Relaxed structures: MgGa2O4

One point defect at a time was put into MgGa2O4: Mg vacancy; Ga vacancy. The perfect cell has 28 atoms. Its lattice was held, and the atoms relaxed.

A neutral Mg vacancy in MgGa2O4 (Fd-3m), 28-atom cell, spin-polarized, relaxed in PBE (VASP):
{"group": "P-4m2", "cell": {"a": 5.98, "c": 8.457}, "sites": [["Ga", "4j", 0, 0.2519, 0.6224], ["Ga", "4k", 0.2581, 0.5, 0.8734], ["Mg", "1c", 0.5, 0.5, 0.5], ["Mg", "2g", 0, 0.5, 0.2453], ["O", "4j", 0, 0.2268, 0.3834], ["O", "4j", 0, 0.2941, 0.8596], ["O", "4k", 0.2296, 0.5, 0.6315], ["O", "4k", 0.2741, 0.5, 0.1148]]}
